Relaxed structures: K2AgAs

In K2AgAs, a fraction x of the Ag atoms was replaced by Au. Every composition used one cell of 8 atoms with 2 of these sites, and the atoms and the lattice relaxed.

K2AgAs (Cmcm), relaxed in PBEsol (VASP):
{"group": "Cmcm", "cell": {"a": 9.952, "b": 7.821, "c": 5.964}, "sites": [["Ag", "4b", 0, 0.5, 0], ["As", "4c", 0, 0.2403, 0.25], ["K", "8g", 0.1719, 0.1438, 0.75]]}

K2AgAs (Cmcm), relaxed in revPBE (SIESTA):
{"group": "Cmcm", "cell": {"a": 10.249, "b": 8.094, "c": 6.224}, "sites": [["Ag", "4b", 0, 0.5, 0], ["As", "4c", 0, 0.2398, 0.25], ["K", "8g", 0.1733, 0.1437, 0.75]]}

K4AgAuAs2 (C2/m), relaxed in PBE (GPAW):
{"group": "C2/m", "cell": {"a": 7.811, "b": 10.095, "c": 6.217, "beta": 90.39}, "sites": [["Ag", "2b", 0, 0.5, 0], ["As", "4i", 0.2409, 0, 0.2502], ["Au", "2d", 0, 0.5, 0.5], ["K", "8j", 0.1476, 0.1731, 0.7466]]}

K4AgAuAs2 (C2/m), relaxed in revPBE (SIESTA):
{"group": "C2/m", "cell": {"a": 7.957, "b": 10.204, "c": 6.296, "beta": 90.5}, "sites": [["Ag", "2b", 0, 0.5, 0], ["As", "4i", 0.2398, 0, 0.2508], ["Au", "2d", 0, 0.5, 0.5], ["K", "8j", 0.1463, 0.1742, 0.7469]]}
